Relaxed structures: Ba4Zr3Se10

In Ba4Zr3Se10, every Zr atom was replaced by Ti or Hf. Each began in the structure of Ba4Zr3Se10, and the atoms and the lattice relaxed within its symmetry.

Ba4Zr3Se10 (I4/mmm), unstable to distortion according to a learned potential, relaxed in r2SCAN+D3(BJ):
{"group": "I4/mmm", "cell": {"a": 5.218, "c": 37.031}, "sites": [["Ba", "4e", 0, 0, 0.301], ["Ba", "4e", 0, 0, 0.433], ["Se", "4c", 0, 0.5, 0], ["Se", "4e", 0, 0, 0.0709], ["Se", "4e", 0, 0, 0.2146], ["Se", "8g", 0, 0.5, 0.1392], ["Zr", "2a", 0, 0, 0], ["Zr", "4e", 0, 0, 0.1442]]}

Ba4Zr3Se10 (I4/mmm), unstable to distortion according to a learned potential, relaxed in HSE06:
{"group": "I4/mmm", "cell": {"a": 5.233, "c": 37.104}, "sites": [["Ba", "4e", 0, 0, 0.3013], ["Ba", "4e", 0, 0, 0.4334], ["Se", "4c", 0, 0.5, 0], ["Se", "4e", 0, 0, 0.0708], ["Se", "4e", 0, 0, 0.2143], ["Se", "8g", 0, 0.5, 0.1393], ["Zr", "2a", 0, 0, 0], ["Zr", "4e", 0, 0, 0.1444]]}

Ba4Ti3Se10 (I4/mmm), unstable to distortion according to a learned potential, relaxed in PBEsol:
{"group": "I4/mmm", "cell": {"a": 4.96, "c": 36.067}, "sites": [["Ba", "4e", 0, 0, 0.3012], ["Ba", "4e", 0, 0, 0.4328], ["Se", "4c", 0, 0.5, 0], ["Se", "4e", 0, 0, 0.0699], ["Se", "4e", 0, 0, 0.2122], ["Se", "8g", 0, 0.5, 0.1378], ["Ti", "2a", 0, 0, 0], ["Ti", "4e", 0, 0, 0.1431]]}

Ba4Ti3Se10 (I4/mmm), unstable to distortion according to a learned potential, relaxed in HSE06:
{"group": "I4/mmm", "cell": {"a": 5.006, "c": 36.512}, "sites": [["Ba", "4e", 0, 0, 0.3012], ["Ba", "4e", 0, 0, 0.433], ["Se", "4c", 0, 0.5, 0], ["Se", "4e", 0, 0, 0.0697], ["Se", "4e", 0, 0, 0.2113], ["Se", "8g", 0, 0.5, 0.1381], ["Ti", "2a", 0, 0, 0], ["Ti", "4e", 0, 0, 0.1432]]}

Ba4Hf3Se10 (I4/mmm), unstable to distortion according to a learned potential, relaxed in r2SCAN+D3(BJ):
{"group": "I4/mmm", "cell": {"a": 5.182, "c": 36.902}, "sites": [["Ba", "4e", 0, 0, 0.3008], ["Ba", "4e", 0, 0, 0.4328], ["Hf", "2a", 0, 0, 0], ["Hf", "4e", 0, 0, 0.1438], ["Se", "4c", 0, 0.5, 0], ["Se", "4e", 0, 0, 0.0707], ["Se", "4e", 0, 0, 0.2139], ["Se", "8g", 0, 0.5, 0.1389]]}

Ba4Hf3Se10 (I4/mmm), unstable to distortion according to a learned potential, relaxed in HSE06:
{"group": "I4/mmm", "cell": {"a": 5.208, "c": 37.025}, "sites": [["Ba", "4e", 0, 0, 0.301], ["Ba", "4e", 0, 0, 0.4332], ["Hf", "2a", 0, 0, 0], ["Hf", "4e", 0, 0, 0.144], ["Se", "4c", 0, 0.5, 0], ["Se", "4e", 0, 0, 0.0707], ["Se", "4e", 0, 0, 0.2138], ["Se", "8g", 0, 0.5, 0.1391]]}

Ba4Ti3Se10 (I4/mmm), held on the lattice of Ba4Zr3Se10, relaxed in r2SCAN:
{"group": "I4/mmm", "cell": {"a": 5.246, "c": 37.216}, "sites": [["Ba", "4e", 0, 0, 0.3051], ["Ba", "4e", 0, 0, 0.4353], ["Se", "4c", 0, 0.5, 0], ["Se", "4e", 0, 0, 0.0685], ["Se", "4e", 0, 0, 0.2087], ["Se", "8g", 0, 0.5, 0.1365], ["Ti", "2a", 0, 0, 0], ["Ti", "4e", 0, 0, 0.1417]]}

Ba4Ti3Se10 (I4/mmm), held on the lattice of Ba4Zr3Se10, relaxed in PBEsol:
{"group": "I4/mmm", "cell": {"a": 5.187, "c": 36.598}, "sites": [["Ba", "4e", 0, 0, 0.305], ["Ba", "4e", 0, 0, 0.4352], ["Se", "4c", 0, 0.5, 0], ["Se", "4e", 0, 0, 0.0689], ["Se", "4e", 0, 0, 0.2094], ["Se", "8g", 0, 0.5, 0.1363], ["Ti", "2a", 0, 0, 0], ["Ti", "4e", 0, 0, 0.1417]]}

Ba4Ti3Se10 (I4/mmm), held on the lattice of Ba4Zr3Se10, relaxed in HSE06:
{"group": "I4/mmm", "cell": {"a": 5.234, "c": 37.084}, "sites": [["Ba", "4e", 0, 0, 0.3072], ["Ba", "4e", 0, 0, 0.4364], ["Se", "4c", 0, 0.5, 0], ["Se", "4e", 0, 0, 0.0682], ["Se", "4e", 0, 0, 0.2073], ["Se", "8g", 0, 0.5, 0.1355], ["Ti", "2a", 0, 0, 0], ["Ti", "4e", 0, 0, 0.1411]]}
